Relaxed structures: Ga4TeSe3

The amount of As in Ga4TeSe3 was varied, by putting it in place of one Se atom (site 2 of 3) in cells of 32 and 16 atoms. In each cell the atoms and the lattice relaxed.

As substituting for Se (site 2 of 3) in Ga4TeSe3 (P3m1), 8.33% As, spin-polarized, relaxed in PBE+D3(BJ) (VASP) (doubtful):
{"group": "P3m1", "cell": {"a": 7.725, "c": 15.946}, "sites": [["As", "1a", 0, 0, 0.0879], ["Ga", "1a", 0, 0, 0.6782], ["Ga", "1a", 0, 0, 0.8318], ["Ga", "1b", "1/3", "2/3", 0.1653], ["Ga", "1b", "1/3", "2/3", 0.3184], ["Ga", "3d", 0.3174, 0.1587, 0.1625], ["Ga", "3d", 0.3332, 0.1666, 0.3161], ["Ga", "3d", 0.5001, 0.0003, 0.6783], ["Ga", "3d", 0.5001, 0.0003, 0.832], ["Se", "1b", "1/3", "2/3", 0.6071], ["Se", "1b", "1/3", "2/3", 0.9024], ["Se", "3d", 0.3329, 0.1664, 0.9026], ["Se", "3d", 0.3333, 0.1667, 0.6069], ["Se", "3d", 0.5008, 0.0017, 0.0987], ["Te", "1a", 0, 0, 0.4045], ["Te", "3d", 0.5006, 0.0013, 0.4044]]}

As substituting for Se (site 2 of 3) in Ga4TeSe3 (P3m1), 16.7% As, spin-polarized, relaxed in PBE+D3(BJ) (VASP):
16
Lattice="3.8702 0 0 -1.9351 3.3517 0 0 0 31.6927" pbc="T T T"
As 0 0 1.506
Ga 1.935 1.117 2.44
Ga 1.935 1.117 4.927
Te 0 0 6.312
Se 1.935 1.117 9.526
Ga 0 0 10.665
Ga 0 0 13.115
Se 1.935 1.117 14.246
Se 0 0 17.377
Ga 1.935 1.117 18.514
Ga 1.935 1.117 20.952
Te 0 0 22.325
Se 1.935 1.117 25.544
Ga 0 0 26.685
Ga 0 0 29.137
Se 1.935 1.117 30.271
